Relaxed structures: WO3

In WO3, one O atom in 24 (next to 1 W) was replaced by N, P or Cl. All runs used one cell of 32 atoms, in which the atoms and the lattice relaxed.

Cl substituting for O (next to 1 W) in WO3 (P4/nmm), 1 in 24, spin-polarized, relaxed in PBE (VASP):
32
Lattice="-0.0068 0.0003 8.526 5.324 5.337 4.2588 -5.324 5.3367 -4.2585" pbc="T T T"
O -1.312 1.34 -0.013
O -1.315 9.328 -0.013
W -2.707 5.335 0.182
O -1.366 3.991 0.304
O -1.362 6.676 0.3
W 0.002 2.656 0.403
W 0.003 8.015 0.401
O 0.101 2.557 2.141
O -2.893 5.338 2.09
O 2.68 5.336 2.148
O 0.101 8.113 2.14
W -2.709 5.336 3.899
W 2.666 5.335 3.892
O -1.353 4.005 4.005
O -1.35 6.662 4.008
O -3.992 4.011 4.248
O 1.327 4.005 4.215
O 1.329 6.669 4.216
O 1.313 1.325 4.277
O -3.989 6.662 4.251
O 1.309 9.348 4.28
W -0.045 2.7 4.509
W -0.045 7.97 4.512
O -0.11 2.759 6.25
O -0.111 7.91 6.253
Cl -2.176 5.328 6.392
O 2.614 5.335 6.409
W 2.633 5.335 8.153
O 1.277 3.994 8.51
O 3.952 3.992 8.473
O 1.281 6.679 8.51
O 3.955 6.675 8.472
